Crystal record: NiBi2HfO6 (R3)

NiBi2HfO6 was built from NiBi2SnO6 (R3; itself made from BiFeO3 by substitution) by replacing Sn by Hf.

The geometry is from PBEsol (GPAW, 800 eV cutoff) under symmetry constraints. Single-point runs followed with the hybrid PBEsol0 (VASP) and PBE+U (VASP; U = 5.3 eV on Ni d).

Computing times, on virtual CPUs of a shared server
Method | k-points | One run
PBEsol (GPAW) | 6×6×6 | 3.3 min on 8 CPUs
PBE+U (VASP) | 6×6×6 | not given
r2SCAN (VASP) | 6×6×6 | not given
PBEsol0 (VASP) | 3×3×3 | not given
One run is the wall time to compute the 10-atom cell from scratch, at fixed geometry with those k-points, plus any analysis of its bands, orbitals and charges, which differs between methods.

The PBEsol0 k-mesh misses a band edge, which was reached by a step of 0.18 eV along the PBEsol bands. Spin-orbit coupling is left out of the properties listed below, though the crystal holds Bi. The spins were started parallel, and another order may lie lower.

data_NiBi2HfO6
_symmetry_space_group_name_H-M 'R3'
_symmetry_Int_Tables_number 146
_cell_length_a 5.67
_cell_length_b 5.67
_cell_length_c 14.062
_cell_angle_alpha 90
_cell_angle_beta 90
_cell_angle_gamma 120
loop_
_atom_site_label
_atom_site_fract_x
_atom_site_fract_y
_atom_site_fract_z
O1 0.3578 0.2661 0.2149
O2 0.0213 0.4308 0.0455
Ni1 0 0 0.2835
Hf1 0 0 0.7793
Bi1 0 0 0.5023
Bi2 0 0 0.9998

Hf has 6 O at 2.03 to 2.15 Å; Ni has 6 O at 2.06 to 2.09 Å; Bi has 6 O at 2.30 to 2.47 Å.

Band gap (eV): PBEsol gives 1.31, PBEsol0 gives 4.90, PBE+U gives 2.80
Formation energy (eV/atom): PBEsol gives −1.747
Spin moment per atom (μB): PBEsol gives 0.20, PBEsol0 gives 0.20, PBE+U gives 0.20
Volume per atom (Å³): PBEsol gives 13.05
Harmonic-mean electron mass (m_e): PBEsol gives 1.301, PBE+U gives 0.676

In PBEsol the valence edge is mainly Ni d; the conduction edge is mainly Ni d.

At 0 K, the machine-learned potential MACE-MPA-0 finds no imaginary vibration in a supercell of 80 atoms.